Crystal record: IrRh2Co2Pt3 (Fmmm)

This crystal was derived from IrRh2Ni5 (I4/mmm) by replacing 40% of the Ni by Co in an ordered pattern, then replacing Ni by Pt.

Method
We optimised the atoms and lattice with plane-wave PBEsol in VASP, keeping the symmetry. We then ran r2SCAN (VASP) on the result. For comparison we relaxed it with the machine-learned potential MACE-MPA-0.

Computing times, on virtual CPUs of a shared Intel Xeon server
Method | k-points | One run
PBEsol (VASP) | 10×10×10 | not given
r2SCAN (VASP) | 10×10×10 | not given
MACE-MPA-0 | n/a | under 1 s on 1 CPU
PBEsol+DMFT (w2dynamics) | 8×8×8 | 15 min on 8 CPUs
One run is the wall time to compute the 8-atom cell from scratch, at fixed geometry with those k-points, plus any analysis of its bands, orbitals and charges, which differs between methods. DMFT's k-points and times are for primitive cells, which can have fewer atoms, and one run covers its bands and all the iterations of its loop.

The density of states is a broadened average over interpolated bands, and can be 20% or more from the value at the Fermi level itself. Bulk IrRh2Co2Pt3 was computed with parallel spins. At its relaxed geometry under PBEsol, one antiparallel start ends about 95 meV per magnetic atom higher, and no other order was tried.

Structure
data_IrRh2Co2Pt3
_symmetry_space_group_name_H-M 'Fmmm'
_symmetry_Int_Tables_number 69
_cell_length_a 7.546
_cell_length_b 7.555
_cell_length_c 7.578
_cell_angle_alpha 90
_cell_angle_beta 90
_cell_angle_gamma 90
loop_
_atom_site_label
_atom_site_fract_x
_atom_site_fract_y
_atom_site_fract_z
Pt1 0 0 0
Co1 0.25 0.25 0
Pt2 0 0.25 0.25
Rh1 0.25 0 0.25
Ir1 0 0 0.5

Properties
Property | PBEsol | MACE-MPA-0 | r2SCAN
Formation energy (eV/atom) | −0.007 | −0.012 | n/a
Spin moment per atom (μB) | 0.67 | n/a | 0.81
Volume per atom (Å³) | 13.50 | 14.13 | n/a
Bulk modulus (GPa) | n/a | 263 | n/a
Density of states at E_F (states/eV per atom) | 1.21 | n/a | 0.87

It has no band gap in PBEsol, and the states at the Fermi level are mainly Co d, Rh d and Pt d. Dynamical mean-field theory (PBEsol+DMFT in w2dynamics; U = 7.3 eV and J = 0.88 eV on Co d; U = 4.5 eV and J = 0.67 eV on Rh d) describes the paramagnet at 600 K. Such results depend on U and J. The paramagnet is a metal whose quasiparticles are damped, so its mass enhancement is rough. It has a mass enhancement of 2.0 and unscreened d moments of up to 1.2 μB.

Stability
At 0 K, MACE-MPA-0 finds no imaginary vibration in a supercell of 64 atoms.